Relaxed structures: TiAl

Superlattices of TiAl and NbAl were built with (001) interfaces. Each has n planes of Ti and then n of Nb, and n was varied. Each stands free: its atoms and lattice relaxed, so the two kinds of layer share one in-plane lattice. The two pure crystals are given unstrained, in the same structure.

TiAl (P4/mmm), relaxed in r2SCAN (our DFT code):
{"group": "P4/mmm", "cell": {"a": 2.815, "c": 4.054}, "sites": [["Al", "1d", 0.5, 0.5, 0.5], ["Ti", "1a", 0, 0, 0]]}

TiAl (P4/mmm), relaxed in BLYP (VASP):
{"group": "P4/mmm", "cell": {"a": 2.848, "c": 4.118}, "sites": [["Al", "1d", 0.5, 0.5, 0.5], ["Ti", "1a", 0, 0, 0]]}

TiAl (P4/mmm), relaxed in BEEF-vdW (VASP):
{"group": "P4/mmm", "cell": {"a": 2.821, "c": 4.062}, "sites": [["Al", "1d", 0.5, 0.5, 0.5], ["Ti", "1a", 0, 0, 0]]}

TiAl (P4/mmm), relaxed in r2SCAN+SOC (our DFT code):
{"group": "P4/mmm", "cell": {"a": 2.814, "c": 4.054}, "sites": [["Al", "1d", 0.5, 0.5, 0.5], ["Ti", "1a", 0, 0, 0]]}

TiAl (P4/mmm), relaxed in HSE06 (our DFT code):
{"group": "P4/mmm", "cell": {"a": 2.813, "c": 4.05}, "sites": [["Al", "1d", 0.5, 0.5, 0.5], ["Ti", "1a", 0, 0, 0]]}

TiNbAl2 (P4/mmm), 1 + 1 superlattice, relaxed in r2SCAN (our DFT code):
{"group": "P4/mmm", "cell": {"a": 2.823, "c": 8.214}, "sites": [["Al", "2h", 0.5, 0.5, 0.254], ["Nb", "1a", 0, 0, 0], ["Ti", "1b", 0, 0, 0.5]]}

TiNbAl2 (P4/mmm), 1 + 1 superlattice, relaxed in PBEsol (our DFT code):
{"group": "P4/mmm", "cell": {"a": 2.807, "c": 8.165}, "sites": [["Al", "2h", 0.5, 0.5, 0.2541], ["Nb", "1a", 0, 0, 0], ["Ti", "1b", 0, 0, 0.5]]}

TiNbAl2 (P4/mmm), 1 + 1 superlattice, relaxed in BLYP (VASP):
{"group": "P4/mmm", "cell": {"a": 2.86, "c": 8.338}, "sites": [["Al", "2h", 0.5, 0.5, 0.2541], ["Nb", "1a", 0, 0, 0], ["Ti", "1b", 0, 0, 0.5]]}

TiNbAl2 (P4/mmm), 1 + 1 superlattice, relaxed in BEEF-vdW (VASP):
{"group": "P4/mmm", "cell": {"a": 2.832, "c": 8.224}, "sites": [["Al", "2h", 0.5, 0.5, 0.2542], ["Nb", "1a", 0, 0, 0], ["Ti", "1b", 0, 0, 0.5]]}

TiNbAl2 (P4/mmm), 1 + 1 superlattice, relaxed in r2SCAN+SOC (our DFT code):
{"group": "P4/mmm", "cell": {"a": 2.823, "c": 8.212}, "sites": [["Al", "2h", 0.5, 0.5, 0.254], ["Nb", "1a", 0, 0, 0], ["Ti", "1b", 0, 0, 0.5]]}

TiNbAl2 (P4/mmm), 1 + 1 superlattice, relaxed in HSE06 (our DFT code):
{"group": "P4/mmm", "cell": {"a": 2.815, "c": 8.23}, "sites": [["Al", "2h", 0.5, 0.5, 0.2539], ["Nb", "1a", 0, 0, 0], ["Ti", "1b", 0, 0, 0.5]]}

TiNbAl2 (P4/mmm), 2 + 2 superlattice, relaxed in r2SCAN (our DFT code):
{"group": "P4/mmm", "cell": {"a": 2.812, "c": 16.564}, "sites": [["Al", "1c", 0.5, 0.5, 0], ["Al", "1d", 0.5, 0.5, 0.5], ["Al", "2h", 0.5, 0.5, 0.2543], ["Nb", "2g", 0, 0, 0.1268], ["Ti", "2g", 0, 0, 0.3787]]}

TiNbAl2 (P4/mmm), 2 + 2 superlattice, relaxed in PBEsol (our DFT code):
{"group": "P4/mmm", "cell": {"a": 2.794, "c": 16.476}, "sites": [["Al", "1c", 0.5, 0.5, 0], ["Al", "1d", 0.5, 0.5, 0.5], ["Al", "2h", 0.5, 0.5, 0.2546], ["Nb", "2g", 0, 0, 0.1269], ["Ti", "2g", 0, 0, 0.3792]]}

TiNbAl2 (P4/mmm), 2 + 2 superlattice, relaxed in BEEF-vdW (VASP):
{"group": "P4/mmm", "cell": {"a": 2.821, "c": 16.59}, "sites": [["Al", "1c", 0.5, 0.5, 0], ["Al", "1d", 0.5, 0.5, 0.5], ["Al", "2h", 0.5, 0.5, 0.2545], ["Nb", "2g", 0, 0, 0.1269], ["Ti", "2g", 0, 0, 0.379]]}

TiNbAl2 (P4/mmm), 2 + 2 superlattice, relaxed in HSE06 (our DFT code):
{"group": "P4/mmm", "cell": {"a": 2.802, "c": 16.605}, "sites": [["Al", "1c", 0.5, 0.5, 0], ["Al", "1d", 0.5, 0.5, 0.5], ["Al", "2h", 0.5, 0.5, 0.2541], ["Nb", "2g", 0, 0, 0.1266], ["Ti", "2g", 0, 0, 0.3788]]}

TiNbAl2 (P4/mmm), 3 + 3 superlattice, relaxed in r2SCAN (our DFT code):
{"group": "P4/mmm", "cell": {"a": 2.817, "c": 24.766}, "sites": [["Al", "2h", 0.5, 0.5, 0.0847], ["Al", "2h", 0.5, 0.5, 0.2541], ["Al", "2h", 0.5, 0.5, 0.4183], ["Nb", "1a", 0, 0, 0], ["Nb", "2g", 0, 0, 0.1694], ["Ti", "1b", 0, 0, 0.5], ["Ti", "2g", 0, 0, 0.3367]]}

TiNbAl2 (P4/mmm), 3 + 3 superlattice, relaxed in PBEsol (our DFT code):
{"group": "P4/mmm", "cell": {"a": 2.801, "c": 24.613}, "sites": [["Al", "2h", 0.5, 0.5, 0.0848], ["Al", "2h", 0.5, 0.5, 0.2542], ["Al", "2h", 0.5, 0.5, 0.4183], ["Nb", "1a", 0, 0, 0], ["Nb", "2g", 0, 0, 0.1695], ["Ti", "1b", 0, 0, 0.5], ["Ti", "2g", 0, 0, 0.3369]]}

TiNbAl2 (P4/mmm), 3 + 3 superlattice, relaxed in BEEF-vdW (VASP):
{"group": "P4/mmm", "cell": {"a": 2.826, "c": 24.793}, "sites": [["Al", "2h", 0.5, 0.5, 0.0847], ["Al", "2h", 0.5, 0.5, 0.2543], ["Al", "2h", 0.5, 0.5, 0.4183], ["Nb", "1a", 0, 0, 0], ["Nb", "2g", 0, 0, 0.1695], ["Ti", "1b", 0, 0, 0.5], ["Ti", "2g", 0, 0, 0.3368]]}

TiNbAl2 (P4/mmm), 3 + 3 superlattice, relaxed in HSE06 (our DFT code):
{"group": "P4/mmm", "cell": {"a": 2.815, "c": 24.715}, "sites": [["Al", "2h", 0.5, 0.5, 0.0845], ["Al", "2h", 0.5, 0.5, 0.2534], ["Al", "2h", 0.5, 0.5, 0.4179], ["Nb", "1a", 0, 0, 0], ["Nb", "2g", 0, 0, 0.1689], ["Ti", "1b", 0, 0, 0.5], ["Ti", "2g", 0, 0, 0.3362]]}

NbAl (P4/mmm), unstable to distortion according to a learned potential, relaxed in r2SCAN (our DFT code):
{"group": "P4/mmm", "cell": {"a": 2.827, "c": 4.186}, "sites": [["Al", "1d", 0.5, 0.5, 0.5], ["Nb", "1a", 0, 0, 0]]}

NbAl (P4/mmm), unstable to distortion according to a learned potential, relaxed in PBEsol (our DFT code):
{"group": "P4/mmm", "cell": {"a": 2.806, "c": 4.172}, "sites": [["Al", "1d", 0.5, 0.5, 0.5], ["Nb", "1a", 0, 0, 0]]}

NbAl (P4/mmm), unstable to distortion according to a learned potential, relaxed in BLYP (VASP):
{"group": "P4/mmm", "cell": {"a": 2.865, "c": 4.251}, "sites": [["Al", "1d", 0.5, 0.5, 0.5], ["Nb", "1a", 0, 0, 0]]}

NbAl (P4/mmm), unstable to distortion according to a learned potential, relaxed in BEEF-vdW (VASP):
{"group": "P4/mmm", "cell": {"a": 2.835, "c": 4.194}, "sites": [["Al", "1d", 0.5, 0.5, 0.5], ["Nb", "1a", 0, 0, 0]]}

NbAl (P4/mmm), unstable to distortion according to a learned potential, relaxed in r2SCAN+SOC (our DFT code):
{"group": "P4/mmm", "cell": {"a": 2.828, "c": 4.184}, "sites": [["Al", "1d", 0.5, 0.5, 0.5], ["Nb", "1a", 0, 0, 0]]}

NbAl (P4/mmm), unstable to distortion according to a learned potential, relaxed in HSE06 (our DFT code):
{"group": "P4/mmm", "cell": {"a": 2.807, "c": 4.201}, "sites": [["Al", "1d", 0.5, 0.5, 0.5], ["Nb", "1a", 0, 0, 0]]}
